Trigonal CoPdSi4 from first principles

This crystal was derived from RuPdSi4 (R-3m; itself made from CoSi2 by substitution) by replacing Ru by Co.

Structure relaxed by r2SCAN in the program VASP. Also run on that structure: RPA@r2SCAN (VASP). Relaxed separately: PBEsol (GPAW) and the machine-learned potential PET-OMat-S.

Computing times, on virtual CPUs of a shared AMD EPYC server
Method | k-points | One run
r2SCAN (VASP) | 10×10×10 | not given
PBEsol (GPAW) | 10×10×10 | 2 min on 6 CPUs
r2SCAN+rVV10 (VASP) | 10×10×10 | not given
SCAN+rVV10 (VASP) | 10×10×10 | not given
HSE06 (VASP) | 8×8×8 | not given
HSE03 (VASP) | 8×8×8 | not given
RPA@r2SCAN (VASP) | n/a | not given
PET-OMat-S | n/a | under 1 s on 1 CPU
One run is the wall time to compute the 6-atom cell from scratch, at fixed geometry with those k-points, plus any analysis of its bands, orbitals and charges, which differs between methods. HSE06 (VASP) takes its exact exchange from every second k-point along each axis. HSE03 (VASP) takes its exact exchange from every second k-point along each axis. The RPA's time for a cell covers about twenty starts of its program, on the primitive cell and several k-meshes, which count as one run.

The properties listed below are for a state with no moment on Co. The RPA's numerical error is about 5 meV per atom in a crystal with a clear gap and 15 in one without, or at times three times that, so it doesn't resolve smaller differences. Its formation energies count from magnetic elements whose own energies can be 0.1 to 0.2 eV per atom off. The density of states is a broadened average over interpolated bands, and can be 20% or more from the value at the Fermi level itself.

The crystal is trigonal, R-3m (No. 166, hexagonal axes), with a = 3.858 Å, c = 19.607 Å. Its sites are Si 6c (0, 0, 0.1150), 6c (0, 0, 0.3702); Co 3a (0, 0, 0); Pd 3b (0, 0, 1/2).

Formation energy (eV/atom): r2SCAN gives −0.303, PBEsol gives −0.440, RPA@r2SCAN gives −0.233, PET-OMat-S gives −0.341
Volume per atom (Å³): r2SCAN gives 14.04, PBEsol gives 14.08, PET-OMat-S gives 14.41
Bulk modulus (GPa): PET-OMat-S gives 140
Density of states at E_F (states/eV per atom): r2SCAN gives 0.17, PBEsol gives 0.18

It has no band gap in r2SCAN. It has none in HSE06 or HSE03 either.

At 0 K, PET-OMat-S finds no imaginary vibration in a supercell of 24 atoms.